Cs3RbLi2P2 (Pm)

This crystal was modelled from Cs3RbCu2P2 (Pm) by replacing Cu by Li.

How was it computed?
Structure relaxed by HSE06 in our DFT code. Relaxed separately: r2SCAN (our DFT code) and r2SCAN+SOC (our DFT code).

Computing times, on virtual CPUs of a shared AMD EPYC server
Method | k-points | One run
HSE06 (our DFT code) | 4×4×4 | 1.7 min on 2 CPUs
r2SCAN (our DFT code) | 4×4×4 | 65 s on 1 CPU
r2SCAN+SOC (our DFT code) | 4×4×4 | 74 s on 2 CPUs
DD-r2SCANH (our DFT code) | 2×2×2 | 54 s on 1 CPU
One run is the wall time to compute the 8-atom cell from scratch, at fixed geometry with those k-points, plus any analysis of its bands, orbitals and charges, which differs between methods. One run of DD-r2SCANH (our DFT code) leaves out the run for its permittivity.

The formation energy's elemental references include orthorhombic P.

Where are the atoms?
Monoclinic, Pm (No. 6), with a = 6.603 Å, b = 6.326 Å, c = 6.955 Å, β = 107.5°
P 1a (0.258, 0, 0.583), 1b (0.690, 1/2, 0.049)
Li 2c (0.476, 0.250, 0.814)
Rb 1b (0.276, 1/2, 0.296)
Cs 1a (0.013, 0, 0.004), 1a (0.673, 0, 0.336), 1b (0.944, 1/2, 0.628)

What does the calculation predict?
Property | Method and value
Band gap (eV) | HSE06 gives 1.58, r2SCAN gives 1.40, r2SCAN+SOC gives 1.41
Formation energy (eV/atom) | HSE06 gives −0.379, r2SCAN gives −0.484, r2SCAN+SOC gives −0.484
Volume per atom (Å³) | HSE06 gives 34.64, r2SCAN gives 34.57, r2SCAN+SOC gives 34.56
Harmonic-mean electron mass (m_e) | r2SCAN gives 0.250, r2SCAN+SOC gives 0.250

In HSE06 the gap is direct. The hybrid DD-r2SCANH in our DFT code disagrees on the band gap, giving 2.19 eV. LDA in the program GPAW disagrees on the volume per atom, giving 31.29 Å³.

What is known of its stability?
At 0 K, HSE06 finds no imaginary vibration at the zone centre.